Relaxed structures: Cd2AsI

Films of Cd2AsI with (11-20) faces were cut to different thicknesses. Each has the bulk's composition, and bare surfaces. Indices refer to the conventional cell of the ordered crystal (R3m). The in-plane lattice was held at the bulk's, and all atoms relaxed.

The (11-20) surface of Cd2AsI (R3m), 4.5 Å film, relaxed in PBEsol (VASP):
8
Lattice="7.9491 0.0019 0 -2.5257 7.3356 0 0 0 15.2404" pbc="T T F"
As -1.254 6.223 6.004
I 4.288 2.561 6.676
Cd 0.906 7.152 6.927
Cd -0.95 4.24 7.574
Cd 0.313 0.572 7.666
Cd 2.169 3.484 8.313
I 3.026 6.229 8.565
As 0.009 2.555 9.236

The (11-20) surface of Cd2AsI (R3m), 6.7 Å film, relaxed in PBEsol (VASP):
12
Lattice="7.9491 0.0019 0 -2.5257 7.3356 0 0 0 17.4807" pbc="T T F"
As -1.535 6.343 6.208
I 4.31 2.705 6.544
Cd 3.156 0.156 6.779
Cd -0.682 4.14 7.127
As 0.223 2.374 8.74
Cd 2.535 3.463 8.74
I 2.747 6.399 8.74
Cd -1.978 6.931 8.74
Cd -0.682 4.14 10.353
Cd 3.156 0.156 10.702
I 4.31 2.705 10.937
As -1.535 6.343 11.273

The (11-20) surface of Cd2AsI (R3m), 9.0 Å film, relaxed in PBEsol (VASP):
16
Lattice="7.9491 0.0019 0 -2.5257 7.3356 0 0 0 19.7211" pbc="T T F"
As -1.386 6.373 6.029
I 4.224 2.709 6.718
Cd 3.326 0.015 6.8
Cd -0.835 4.288 7.351
Cd 0.552 0.018 8.394
Cd 2.325 3.404 8.748
I 2.878 6.339 8.653
As -0.051 2.534 9.006
As -1.314 6.202 10.715
Cd 1.062 7.072 10.973
I 4.14 2.671 11.068
Cd -0.711 3.686 11.327
Cd 0.428 0.62 12.37
Cd 2.064 3.683 12.921
I 2.961 6.377 13.003
As -0.123 2.705 13.693
